Relaxed structures: Mg2InPN4

In Mg2InPN4, every Mg atom was replaced by Ca or Cd. Each began in the structure of Mg2InPN4, and the atoms and the lattice relaxed within its symmetry.

Mg2InPN4 (Pmn21), relaxed in r2SCAN+D4:
{"group": "Pmn2_1", "cell": {"a": 6.415, "b": 5.643, "c": 5.214}, "sites": [["In", "2a", 0, 0.6483, 0.5011], ["Mg", "4b", 0.2472, 0.8311, 0.9994], ["N", "2a", 0, 0.3099, 0.3222], ["N", "2a", 0, 0.6066, 0.9168], ["N", "4b", 0.2079, 0.1809, 0.8945], ["P", "2a", 0, 0.3239, 0.0068]]}

Ca2InPN4 (Pmn21), unstable to distortion according to a learned potential, relaxed in PBEsol:
{"group": "Pmn2_1", "cell": {"a": 6.62, "b": 6.356, "c": 5.385}, "sites": [["Ca", "4b", 0.2458, 0.8246, 0.9842], ["In", "2a", 0, 0.6411, 0.4992], ["N", "2a", 0, 0.3536, 0.313], ["N", "2a", 0, 0.5778, 0.894], ["N", "4b", 0.2054, 0.1919, 0.9258], ["P", "2a", 0, 0.3357, 0.0085]]}

Ca2InPN4 (Pmn21), unstable to distortion according to a learned potential, relaxed in r2SCAN+D4:
{"group": "Pmn2_1", "cell": {"a": 6.619, "b": 6.364, "c": 5.386}, "sites": [["Ca", "4b", 0.2455, 0.8247, 0.9838], ["In", "2a", 0, 0.64, 0.4992], ["N", "2a", 0, 0.3535, 0.3119], ["N", "2a", 0, 0.5755, 0.8935], ["N", "4b", 0.2055, 0.1928, 0.9269], ["P", "2a", 0, 0.3354, 0.0089]]}

Cd2InPN4 (Pmn21), relaxed in r2SCAN+D4:
{"group": "Pmn2_1", "cell": {"a": 6.448, "b": 5.993, "c": 5.493}, "sites": [["Cd", "4b", 0.2451, 0.8349, 0.0043], ["In", "2a", 0, 0.6366, 0.5043], ["N", "2a", 0, 0.3348, 0.3041], ["N", "2a", 0, 0.5849, 0.8918], ["N", "4b", 0.2117, 0.1935, 0.9103], ["P", "2a", 0, 0.3295, 0.0055]]}

Cd2InPN4 (Pmn21), held on the lattice of Mg2InPN4, relaxed in r2SCAN:
{"group": "Pmn2_1", "cell": {"a": 6.433, "b": 5.662, "c": 5.231}, "sites": [["Cd", "4b", 0.2461, 0.8318, 0.0031], ["In", "2a", 0, 0.6526, 0.5001], ["N", "2a", 0, 0.3343, 0.3117], ["N", "2a", 0, 0.5952, 0.8918], ["N", "4b", 0.2095, 0.1943, 0.9097], ["P", "2a", 0, 0.3305, 0.0056]]}

Cd2InPN4 (Pmn21), held on the lattice of Mg2InPN4, relaxed in PBEsol:
{"group": "Pmn2_1", "cell": {"a": 6.421, "b": 5.671, "c": 5.237}, "sites": [["Cd", "4b", 0.2458, 0.8319, 0.0037], ["In", "2a", 0, 0.6514, 0.5005], ["N", "2a", 0, 0.3328, 0.3128], ["N", "2a", 0, 0.5959, 0.8922], ["N", "4b", 0.2106, 0.1927, 0.9083], ["P", "2a", 0, 0.3297, 0.0053]]}

Cd2InPN4 (Pmn21), held on the lattice of Mg2InPN4, relaxed in r2SCAN+D4:
{"group": "Pmn2_1", "cell": {"a": 6.415, "b": 5.643, "c": 5.214}, "sites": [["Cd", "4b", 0.2461, 0.8316, 0.0032], ["In", "2a", 0, 0.6533, 0.4999], ["N", "2a", 0, 0.3344, 0.312], ["N", "2a", 0, 0.5954, 0.8915], ["N", "4b", 0.2097, 0.1939, 0.9096], ["P", "2a", 0, 0.3304, 0.0055]]}
